Hexagonal LaAuOS from first principles

This crystal was derived from LaAgOTe (P3m1; itself made from ZnO by substitution) by replacing Te by S, then replacing Ag by Au.

How was it computed?
We optimised the atoms and lattice with plane-wave PBE in VASP, keeping the symmetry. For comparison we relaxed it with the machine-learned potential SevenNet-l3i5.

Computing times, on virtual CPUs of a shared server
Method | k-points | One run
PBE (VASP) | 10×10×6 | 57 s on 1 CPU
r2SCAN (VASP) | 10×10×6 | 9.9 min on 1 CPU
SevenNet-l3i5 | n/a | under 1 s on 1 CPU
One run is the wall time to compute the 4-atom cell from scratch, at fixed geometry with those k-points, plus any analysis of its bands, orbitals and charges, which differs between methods.

A machine-learned potential finds that this structure, once disturbed, distorts and gains at least 131 meV per atom. The density of states is a broadened average over interpolated bands, and can be 20% or more from the value at the Fermi level itself. The formation energy's elemental references include the S8 molecule.

Where are the atoms?
data_LaAuOS
_symmetry_space_group_name_H-M 'P-6m2'
_symmetry_Int_Tables_number 187
_cell_length_a 4.155
_cell_length_b 4.155
_cell_length_c 5.999
_cell_angle_alpha 90
_cell_angle_beta 90
_cell_angle_gamma 120
loop_
_atom_site_label
_atom_site_fract_x
_atom_site_fract_y
_atom_site_fract_z
O1 0 0 0.5
Au1 0 0 0
S1 0.6667 0.3333 0
La1 0.6667 0.3333 0.5

What does the calculation predict?
Formation energy (eV/atom): PBE gives −1.685, SevenNet-l3i5 gives −1.682
Volume per atom (Å³): PBE gives 22.42, SevenNet-l3i5 gives 22.40
Density of states at E_F (states/eV per atom): PBE gives 0.08
Highest phonon at Γ (cm⁻¹): SevenNet-l3i5 gives 238

It has no band gap in PBE, and the states at the Fermi level are mainly Au d and S p.

What is known of its stability?
At 0 K, local-orbital PBEsol in the program SIESTA finds it unstable, with imaginary vibration at the zone centre (down to 30i cm⁻¹).